Cu2Ni5 (C2/m)

This crystal was derived from Pt2Pd5 (C2/m) by replacing Pt by Cu, then replacing Pd by Ni.

VASP relaxed the cell in r2SCAN, with PBE PAW potentials (Ni, Cu), a 500 eV cutoff, Gaussian smearing of 0.1 eV. That geometry also served for BEEF-vdW (VASP). A copy was also relaxed with PBEsol (VASP) and the machine-learned potential MACE-MPA-0.

Computing times, on virtual CPUs of a shared Intel Xeon server
Method | k-points | One run
r2SCAN (VASP) | 12×12×7 | not given
PBEsol (VASP) | 12×12×7 | not given
BEEF-vdW (VASP) | 12×12×7 | not given
MACE-MPA-0 | n/a | under 1 s on 1 CPU
PBEsol+DMFT (w2dynamics) | 10×10×6 | 12 min on 16 CPUs
One run is the wall time to compute the 7-atom cell from scratch, at fixed geometry with those k-points, plus any analysis of its bands, orbitals and charges, which differs between methods. DMFT's k-points and times are for primitive cells, which can have fewer atoms, and one run covers its bands and all the iterations of its loop.

r2SCAN tends to overstate a metal's moments. BEEF-vdW is a GGA with nonlocal correlation for dispersion forces, fitted with surface chemistry in mind. The density of states is a broadened average over interpolated bands, and can be 20% or more from the value at the Fermi level itself. The spins were started parallel, and another order may lie lower.

The crystal is monoclinic (C2/m). Its primitive cell in POSCAR format:
Cu2Ni5
1.0
-1.7598 -3.9163 -0.0042
1.7598 -3.9163 -0.0042
0 0.7748 5.4701
Ni Cu
5 2
Direct
0 0 0
0.1415 0.1415 0.4287
0.8585 0.8585 0.5713
0.4306 0.4306 0.2916
0.5694 0.5694 0.7084
0.2859 0.2859 0.8575
0.7141 0.7141 0.1425

Property | r2SCAN | PBEsol | MACE-MPA-0 | BEEF-vdW
Formation energy (eV/atom) | 0.044 | 0.030 | 0.034 | n/a
Spin moment per atom (μB) | 0.42 | 0.33 | n/a | 0.33
Volume per atom (Å³) | 10.77 | 10.62 | 11.20 | n/a
Bulk modulus (GPa) | n/a | n/a | 175 | n/a
Density of states within 0.4 eV of E_F (states/eV per atom) | 1.02 | 1.41 | n/a | 1.33

It has no band gap in r2SCAN, and the states at the Fermi level are mainly Ni d. Dynamical mean-field theory (PBEsol+DMFT in w2dynamics; U = 8.5 eV and J = 0.93 eV on Ni d) describes the paramagnet at 600 K. Such results depend on U and J. The paramagnet is a Fermi liquid. It has a mass enhancement of 2.2 and no large unscreened d moment.

At 0 K, MACE-MPA-0 finds no imaginary vibration in a supercell of 56 atoms. In r2SCAN it is unstable against its elements.